Computed properties of CaGaNO (Pca21)

CaGaNO was built from ZnGaNO (Pca21) by replacing Zn by Ca.

r2SCAN: meta-GGA DFT (VASP), gave the structure
HSE06: hybrid DFT (VASP), at the r2SCAN geometry
PBEsol: plane-wave DFT (VASP), relaxed for itself
MACE-MPA-0: machine-learned potential, relaxed for itself

Computing times, on virtual CPUs of a shared Intel Xeon server
Method | k-points | One run
r2SCAN (VASP) | 4×4×5 | 4.3 min on 6 CPUs
PBEsol (VASP) | 4×4×5 | 3.8 min on 2 CPUs
mBJ (VASP) | 4×4×5 | 8.2 min on 2 CPUs
HSE06 (VASP) | 3×2×3 | 5.5 min on 16 CPUs
HSE06+BSE (VASP) | 5×4×5 | 43 min on 16 CPUs
MACE-MPA-0 | n/a | under 1 s on 1 CPU
One run is the wall time to compute the 16-atom cell from scratch, at fixed geometry with those k-points, plus any analysis of its bands, orbitals and charges, which differs between methods. The time of a method with +BSE in its name includes its semilocal bands and screening, but not the run whose gap it borrows.

In a related crystal, the reflectance at 589 nm still moved on a denser k-mesh. Optical values are for the mean permittivity over polarisations, from direct transitions, broadened by 0.1 eV or more, and lack excitons, local fields and phonons. They have a k-mesh of their own (6×6×8), which can leave them a few per cent off. For HSE06 they come from the transitions of r2SCAN, all moved by the difference between the direct gaps, which can jump by a few tenths of an eV where that gap changes its k-point or its bands. The onset of absorption is not the band gap. In tests on known crystals, it was typically 23% too low in PBEsol and 8% too low in r2SCAN, but 9% too high with the hybrid HSE06. In tests on transparent crystals, the index at 589 nm was typically 11% too high in PBEsol and 6% too high in r2SCAN, and 3 or 4% off with the hybrid HSE06. In tests on known crystals, the index and extinction at 193 nm were typically 0.1 off, and at times 0.6. A method whose gap is too narrow can find absorption in a crystal that is really transparent at that wavelength.

{"space_group": "Pca21 (No. 29)", "abc_angstrom": [5.92, 7.186, 5.284], "angles": [90, 90, 90], "sites": [["N", "4a", 0.1166, 0.5817, 0.3505], ["O", "4a", 0.046, 0.15, 0.4337], ["Ca", "4a", 0.4321, 0.1514, 0.486], ["Ga", "4a", 0.414, 0.5994, 0.492]]}

Ca has 1 N at 2.32 and 3 O at 2.29 to 2.37 Å; Ga has 3 N at 1.91 to 1.92 and 1 O at 1.99 Å.

At 0 K, MACE-MPA-0 finds no imaginary vibration in a supercell of 64 atoms.

Property | Method and value
Band gap (eV) | r2SCAN gives 2.25, HSE06 gives 3.05, PBEsol gives 1.90
Formation energy (eV/atom) | r2SCAN gives −1.782, PBEsol gives −1.674
Volume per atom (Å³) | r2SCAN gives 14.05, PBEsol gives 13.88, MACE-MPA-0 gives 14.44
Onset of strong absorption (10 per μm), in eV | r2SCAN gives 4.31, HSE06 gives 4.86, PBEsol gives 3.91
Reflectance at 589 nm (%) | r2SCAN gives 13.4, HSE06 gives 11.7, PBEsol gives 16.4
Refractive index at 589 nm | r2SCAN gives 2.16, HSE06 gives 2.04, PBEsol gives 2.36
Extinction coefficient at 193 nm | r2SCAN gives 0.91, HSE06 gives 0.61, PBEsol gives 1.31

In r2SCAN the gap is direct; the valence edge is mainly N p. Excitons were added by the Bethe-Salpeter equation (HSE06+BSE, in VASP), on r2SCAN bands moved rigidly to the gap of HSE06. The equation's k-mesh and limited bands can put its refractive index 5% off, or 10% near the absorption edge. HSE06's gap is often 1 to 3 eV too narrow in a wide-gap crystal, and about 1 eV in a thin film, which puts the excitons too low by as much, and an index up to 15% too high. In HSE06+BSE, the mean refractive index at 589 nm is 2.17.